Relaxed structures: Sr2SnO4

Biaxial strain was applied to Sr2SnO4 in the (001) plane. Positive strain is tensile. The atoms and the rest of the lattice relaxed, so that the only stress is the imposed one.

Sr2SnO4 (I4/mmm), -0.5% biaxial strain in the (001) plane, relaxed in PBEsol (VASP):
{"group": "I4/mmm", "cell": {"a": 4.043, "c": 12.596}, "sites": [["O", "4c", 0, 0.5, 0], ["O", "4e", 0, 0, 0.1643], ["Sn", "2a", 0, 0, 0], ["Sr", "4e", 0, 0, 0.3536]]}

Sr2SnO4 (I4/mmm), +0.5% biaxial strain in the (001) plane, relaxed in PBEsol (VASP):
{"group": "I4/mmm", "cell": {"a": 4.084, "c": 12.516}, "sites": [["O", "4c", 0, 0.5, 0], ["O", "4e", 0, 0, 0.1645], ["Sn", "2a", 0, 0, 0], ["Sr", "4e", 0, 0, 0.3544]]}

Sr2SnO4 (I4/mmm), +1% biaxial strain in the (001) plane, relaxed in PBEsol (VASP):
{"group": "I4/mmm", "cell": {"a": 4.104, "c": 12.477}, "sites": [["O", "4c", 0, 0.5, 0], ["O", "4e", 0, 0, 0.1646], ["Sn", "2a", 0, 0, 0], ["Sr", "4e", 0, 0, 0.3548]]}

Sr2SnO4 (I4/mmm), +1% biaxial strain in the (001) plane, other dimensions held, relaxed in PBEsol (VASP):
{"group": "I4/mmm", "cell": {"a": 4.104, "c": 12.555}, "sites": [["O", "4c", 0, 0.5, 0], ["O", "4e", 0, 0, 0.1642], ["Sn", "2a", 0, 0, 0], ["Sr", "4e", 0, 0, 0.3545]]}
